Relaxed structures: BiOBr

In BiOBr, a fraction x of the Br atoms was replaced by I. Every composition used one cell of 12 atoms with 4 of these sites, and the atoms and the lattice relaxed.

Bi4O4IBr3 (Pm), relaxed in PBEsol:
{"group": "Pm", "cell": {"a": 7.391, "b": 3.899, "c": 9.301, "beta": 90.41}, "sites": [["Bi", "1a", 0.18, 0, 0.9348], ["Bi", "1a", 0.6636, 0, 0.5748], ["Bi", "1b", 0.3245, 0.5, 0.4096], ["Bi", "1b", 0.8291, 0.5, 0.0804], ["Br", "1a", 0.4648, 0, 0.1705], ["Br", "1a", 0.9481, 0, 0.3283], ["Br", "1b", 0.5465, 0.5, 0.8275], ["I", "1b", 0.0452, 0.5, 0.6711], ["O", "1a", 0.3779, 0, 0.5249], ["O", "1a", 0.8891, 0, 0.9684], ["O", "1b", 0.1201, 0.5, 0.0496], ["O", "1b", 0.6112, 0.5, 0.4601]]}

Bi2O2IBr (Pmn21), relaxed in PBEsol:
{"group": "Pmn2_1", "cell": {"a": 3.921, "b": 7.501, "c": 9.492}, "sites": [["Bi", "2a", 0, 0.0919, 0.5786], ["Bi", "2a", 0, 0.5717, 0.9229], ["Br", "2a", 0, 0.8005, 0.3255], ["I", "2a", 0, 0.285, 0.1695], ["O", "2a", 0, 0.3742, 0.5356], ["O", "2a", 0, 0.8555, 0.9679]]}

Bi4O4I3Br (Pm), relaxed in r2SCAN:
{"group": "Pm", "cell": {"a": 7.547, "b": 4.046, "c": 10.038, "beta": 90.11}, "sites": [["Bi", "1a", 0.326, 0, 0.5699], ["Bi", "1a", 0.8347, 0, 0.9233], ["Bi", "1b", 0.1688, 0.5, 0.065], ["Bi", "1b", 0.6707, 0.5, 0.4435], ["Br", "1b", 0.9381, 0.5, 0.6724], ["I", "1a", 0.054, 0, 0.3281], ["I", "1a", 0.5638, 0, 0.1727], ["I", "1b", 0.4436, 0.5, 0.8268], ["O", "1a", 0.1101, 0, 0.9729], ["O", "1a", 0.6061, 0, 0.5324], ["O", "1b", 0.3909, 0.5, 0.4796], ["O", "1b", 0.8934, 0.5, 0.0135]]}

Bi4O4I3Br (Pm), relaxed in PBEsol:
{"group": "Pm", "cell": {"a": 7.51, "b": 3.962, "c": 9.714, "beta": 90.24}, "sites": [["Bi", "1a", 0.3237, 0, 0.5762], ["Bi", "1a", 0.8381, 0, 0.9149], ["Bi", "1b", 0.17, 0.5, 0.0717], ["Bi", "1b", 0.667, 0.5, 0.4367], ["Br", "1b", 0.9524, 0.5, 0.6728], ["I", "1a", 0.0405, 0, 0.3289], ["I", "1a", 0.5534, 0, 0.1728], ["I", "1b", 0.4558, 0.5, 0.8289], ["O", "1a", 0.1177, 0, 0.9653], ["O", "1a", 0.6086, 0, 0.54], ["O", "1b", 0.3829, 0.5, 0.4719], ["O", "1b", 0.8898, 0.5, 0.0199]]}

BiOI (Pnma), relaxed in r2SCAN:
{"group": "Pnma", "cell": {"a": 7.539, "b": 4.103, "c": 10.332}, "sites": [["Bi", "4c", 0.1696, 0.75, 0.0643], ["I", "4c", 0.0623, 0.25, 0.3282], ["O", "4c", 0.1065, 0.25, 0.9824]]}

BiOI (Pnma), relaxed in PBEsol:
{"group": "Pnma", "cell": {"a": 7.542, "b": 3.996, "c": 9.932}, "sites": [["Bi", "4c", 0.168, 0.75, 0.0718], ["I", "4c", 0.0475, 0.25, 0.3278], ["O", "4c", 0.1123, 0.25, 0.9724]]}
